Relaxed structures: YScInN3

A uniaxial stress strained YScInN3 along [001]. Positive strain is tensile. Indices refer to the conventional cell of the ordered crystal (Imm2). The atoms and the rest of the lattice relaxed, so that the only stress is the imposed one.

YScInN3 (Imm2), relaxed in MS2 (VASP):
{"group": "Imm2", "cell": {"a": 3.325, "b": 4.71, "c": 9.88}, "sites": [["In", "2a", 0, 0, 0.0027], ["N", "2b", 0, 0.5, 0.0084], ["N", "2b", 0, 0.5, 0.3222], ["N", "2b", 0, 0.5, 0.665], ["Sc", "2a", 0, 0, 0.6665], ["Y", "2a", 0, 0, 0.3352]]}

YScInN3 (Imm2), -1.5% uniaxial strain along [001], relaxed in PBEsol (VASP):
{"group": "Imm2", "cell": {"a": 3.316, "b": 4.719, "c": 9.676}, "sites": [["In", "2a", 0, 0, 0.0016], ["N", "2b", 0, 0.5, 0.0089], ["N", "2b", 0, 0.5, 0.3221], ["N", "2b", 0, 0.5, 0.6653], ["Sc", "2a", 0, 0, 0.6672], ["Y", "2a", 0, 0, 0.3348]]}

YScInN3 (Imm2), -1.5% uniaxial strain along [001], relaxed in MS2 (VASP):
{"group": "Imm2", "cell": {"a": 3.331, "b": 4.733, "c": 9.734}, "sites": [["In", "2a", 0, 0, 0.0016], ["N", "2b", 0, 0.5, 0.0087], ["N", "2b", 0, 0.5, 0.3232], ["N", "2b", 0, 0.5, 0.6649], ["Sc", "2a", 0, 0, 0.6667], ["Y", "2a", 0, 0, 0.3349]]}

YScInN3 (Imm2), -0.75% uniaxial strain along [001], relaxed in PBEsol (VASP):
{"group": "Imm2", "cell": {"a": 3.313, "b": 4.707, "c": 9.749}, "sites": [["In", "2a", 0, 0, 0.002], ["N", "2b", 0, 0.5, 0.0088], ["N", "2b", 0, 0.5, 0.3218], ["N", "2b", 0, 0.5, 0.6655], ["Sc", "2a", 0, 0, 0.667], ["Y", "2a", 0, 0, 0.335]]}

YScInN3 (Imm2), -0.75% uniaxial strain along [001], relaxed in MS2 (VASP):
{"group": "Imm2", "cell": {"a": 3.328, "b": 4.721, "c": 9.808}, "sites": [["In", "2a", 0, 0, 0.0022], ["N", "2b", 0, 0.5, 0.0086], ["N", "2b", 0, 0.5, 0.3227], ["N", "2b", 0, 0.5, 0.6649], ["Sc", "2a", 0, 0, 0.6666], ["Y", "2a", 0, 0, 0.3351]]}

YScInN3 (Imm2), +0.75% uniaxial strain along [001], relaxed in PBEsol (VASP):
{"group": "Imm2", "cell": {"a": 3.307, "b": 4.682, "c": 9.897}, "sites": [["In", "2a", 0, 0, 0.0029], ["N", "2b", 0, 0.5, 0.0085], ["N", "2b", 0, 0.5, 0.3208], ["N", "2b", 0, 0.5, 0.6657], ["Sc", "2a", 0, 0, 0.6668], ["Y", "2a", 0, 0, 0.3352]]}

YScInN3 (Imm2), +0.75% uniaxial strain along [001], relaxed in MS2 (VASP):
{"group": "Imm2", "cell": {"a": 3.322, "b": 4.698, "c": 9.956}, "sites": [["In", "2a", 0, 0, 0.0031], ["N", "2b", 0, 0.5, 0.0083], ["N", "2b", 0, 0.5, 0.3217], ["N", "2b", 0, 0.5, 0.6651], ["Sc", "2a", 0, 0, 0.6664], ["Y", "2a", 0, 0, 0.3354]]}

YScInN3 (Imm2), +1.5% uniaxial strain along [001], relaxed in PBEsol (VASP):
{"group": "Imm2", "cell": {"a": 3.305, "b": 4.669, "c": 9.97}, "sites": [["In", "2a", 0, 0, 0.0034], ["N", "2b", 0, 0.5, 0.0084], ["N", "2b", 0, 0.5, 0.3202], ["N", "2b", 0, 0.5, 0.6658], ["Sc", "2a", 0, 0, 0.6668], ["Y", "2a", 0, 0, 0.3354]]}

YScInN3 (Imm2), +1.5% uniaxial strain along [001], relaxed in MS2 (VASP):
{"group": "Imm2", "cell": {"a": 3.319, "b": 4.686, "c": 10.03}, "sites": [["In", "2a", 0, 0, 0.0034], ["N", "2b", 0, 0.5, 0.0083], ["N", "2b", 0, 0.5, 0.3213], ["N", "2b", 0, 0.5, 0.6652], ["Sc", "2a", 0, 0, 0.6663], ["Y", "2a", 0, 0, 0.3355]]}

YScInN3 (Imm2), +1.5% uniaxial strain along [001], other dimensions held, relaxed in PBEsol (VASP):
{"group": "Imm2", "cell": {"a": 3.31, "b": 4.694, "c": 9.97}, "sites": [["In", "2a", 0, 0, 0.0033], ["N", "2b", 0, 0.5, 0.0084], ["N", "2b", 0, 0.5, 0.3205], ["N", "2b", 0, 0.5, 0.6658], ["Sc", "2a", 0, 0, 0.6667], ["Y", "2a", 0, 0, 0.3353]]}

YScInN3 (Imm2), +1.5% uniaxial strain along [001], other dimensions held, relaxed in MS2 (VASP):
{"group": "Imm2", "cell": {"a": 3.323, "b": 4.71, "c": 10.03}, "sites": [["In", "2a", 0, 0, 0.0034], ["N", "2b", 0, 0.5, 0.0083], ["N", "2b", 0, 0.5, 0.3215], ["N", "2b", 0, 0.5, 0.6651], ["Sc", "2a", 0, 0, 0.6663], ["Y", "2a", 0, 0, 0.3354]]}
